Computed properties of Sn5SeTe4 (I4/mmm)

This crystal was modelled from Pb5SeTe4 (I4/mmm) by replacing Pb by Sn.

How was it computed?
PBEsol: plane-wave DFT (our DFT code), gave the structure
MACE-MPA-0: machine-learned potential, relaxed for itself

Computing times, on virtual CPUs of a shared Intel Xeon (Granite Rapids) server
Method | k-points | One run
PBEsol (our DFT code) | 6×6×6 | 2.1 min on 1 CPU
r2SCAN (VASP) | 6×6×6 | not given
HSE06 (our DFT code) | 4×4×4 | 3.5 min on 4 CPUs
MACE-MPA-0 | n/a | under 1 s on 1 CPU
One run is the wall time to compute the 10-atom cell from scratch, at fixed geometry with those k-points, plus any analysis of its bands, orbitals and charges, which differs between methods.

A machine-learned potential finds that this structure, once disturbed, distorts and gains at least 5 meV per atom. A review of the runs doubts the band gap from HSE06 (our DFT code), as the step to a band edge, which was taken from another method's bands, may not hold here.

Where are the atoms?
data_Sn5SeTe4
_symmetry_space_group_name_H-M 'I4/mmm'
_symmetry_Int_Tables_number 139
_cell_length_a 4.403
_cell_length_b 4.403
_cell_length_c 31.112
_cell_angle_alpha 90
_cell_angle_beta 90
_cell_angle_gamma 90
loop_
_atom_site_label
_atom_site_fract_x
_atom_site_fract_y
_atom_site_fract_z
Se1 0 0 0.5
Te1 0 0 0.1001
Te2 0 0 0.3018
Sn1 0 0 0.2012
Sn2 0 0 0.4049
Sn3 0 0 0

What does the calculation predict?
Property | Method and value
Formation energy (eV/atom) | PBEsol gives −0.311, MACE-MPA-0 gives −0.324
Volume per atom (Å³) | PBEsol gives 30.15, MACE-MPA-0 gives 31.73
Bulk modulus (GPa) | PBEsol gives 48, MACE-MPA-0 gives 38
Shear modulus (GPa) | PBEsol gives 29, MACE-MPA-0 gives 20
Debye temperature from elasticity (K) | PBEsol gives 223, MACE-MPA-0 gives 188
Highest TO phonon at Γ (cm⁻¹) | PBEsol gives 127, MACE-MPA-0 gives 133

It has no band gap in PBEsol.

What is known of its stability?
The polar vibrations of monochalcogenides of Ge, Sn or Pb are sensitive to the pseudopotential, the basis and, with a narrow gap or none, the k-mesh. Under one functional, two programs can differ on them by tens of cm⁻¹, and even on whether the cell is stable, so a difference between methods needn't come from the functional. At 0 K, PBEsol finds it unstable, with imaginary vibration at the zone centre (down to 47i cm⁻¹).